Crystal record: FeCd13 (C2/m)

FeCd13 was modelled from FeZn13 (C2/m) by replacing Zn by Cd.

How was it computed?
The geometry is from PBEsol (420 eV cutoff) under symmetry constraints. Single-point runs followed with r2SCAN. Values from the machine-learned potential PET-OMat-S follow a separate relaxation.

Computing times, on virtual CPUs of a shared Intel Xeon (Granite Rapids) server
Method | k-points | One run
PBEsol | 5×5×6 | 2 min on 12 CPUs
r2SCAN | 5×5×6 | 1.9 min on 16 CPUs
PET-OMat-S | n/a | under 1 s on 1 CPU
One run is the wall time to compute the 14-atom cell from scratch, at fixed geometry with those k-points, plus any analysis of its bands, orbitals and charges, which differs between methods.

The density of states is a broadened average over interpolated bands, and can be 20% or more from the value at the Fermi level itself. Bulk FeCd13 was computed with parallel spins. At its relaxed geometry under PBEsol, one antiparallel start ends about 35 meV per magnetic atom higher, and no other order was tried.

Where are the atoms?
data_FeCd13
_symmetry_space_group_name_H-M 'C2/m'
_symmetry_Int_Tables_number 12
_cell_length_a 11.773
_cell_length_b 8.488
_cell_length_c 5.701
_cell_angle_alpha 90
_cell_angle_beta 101.44
_cell_angle_gamma 90
loop_
_atom_site_label
_atom_site_fract_x
_atom_site_fract_y
_atom_site_fract_z
Fe1 0 0 0.5
Cd1 0 0 0
Cd2 0.3853 0 0.0626
Cd3 0.2263 0 0.3845
Cd4 0.0761 0.2875 0.3144
Cd5 0.3259 0.3204 0.2006

What does the calculation predict?
Formation energy (eV/atom): PBEsol gives 0.059, PET-OMat-S gives 0.055
Spin moment per atom (μB): PBEsol gives 0.12, r2SCAN gives 0.14
Volume per atom (Å³): PBEsol gives 19.94, PET-OMat-S gives 21.80
Bulk modulus (GPa): PET-OMat-S gives 47
Density of states within 0.4 eV of E_F (states/eV per atom): PBEsol gives 0.38, r2SCAN gives 0.32

It has no band gap in PBEsol.

What is known of its stability?
At 0 K, PET-OMat-S finds no imaginary vibration in a supercell of 28 atoms. In PBEsol it is unstable against its elements.